Crystal record: Pd8Sn3PbGe4 (Cm)

This crystal was modelled from Pd2SnGe (Pmn21; itself made from PdSn by substitution) by replacing 25% of the Sn by Pb in an ordered pattern.

The geometry is from LDA (VASP, 500 eV cutoff) under symmetry constraints. Values from the machine-learned potential PET-OMAD-S follow a separate relaxation.

Computing times, on virtual CPUs of a shared server
Method | k-points | One run
LDA (VASP) | 5×5×5 | 2.9 min on 6 CPUs
PET-OMAD-S | n/a | under 1 s on 1 CPU
One run is the wall time to compute the 16-atom cell from scratch, at fixed geometry with those k-points, plus any analysis of its bands, orbitals and charges, which differs between methods.

The density of states is a broadened average over interpolated bands, and can be 20% or more from the value at the Fermi level itself.

The crystal is monoclinic (Cm). Its primitive cell in fractional coordinates:
a, b, c = 7.144, 7.144, 7.191 Å; α, β, γ = 104.19°, 104.17°, 120.45°
Ge 0.3221 0.7591 0.5814
Ge 0.8223 0.2593 0.5814
Ge 0.2624 0.8161 0.0785
Ge 0.7535 0.3272 0.0807
Pd 0.7693 0.0443 0.8136
Pd 0.2758 0.5363 0.812
Pd 0.1885 0.4753 0.1843
Pd 0.709 0.9958 0.1843
Pd 0.4842 0.2064 0.6907
Pd 0.9916 0.7011 0.6927
Pd 0.0504 0.779 0.3106
Pd 0.5316 0.2602 0.3106
Pb 0.6823 0.7339 0.4162
Sn 0.1837 0.2369 0.4206
Sn 0.2317 0.1798 0.9212
Sn 0.7414 0.6895 0.9212

Property | Method and value
Formation energy (eV/atom) | LDA gives −0.498, PET-OMAD-S gives −0.503
Volume per atom (Å³) | LDA gives 17.20, PET-OMAD-S gives 17.53
Bulk modulus (GPa) | PET-OMAD-S gives 121
Density of states within 0.4 eV of E_F (states/eV per atom) | LDA gives 0.28

It has no band gap in LDA. Local-orbital PBE in the program SIESTA disagrees on the volume per atom, giving 18.76 Å³.

At 0 K, PET-OMAD-S finds no imaginary vibration at the zone centre.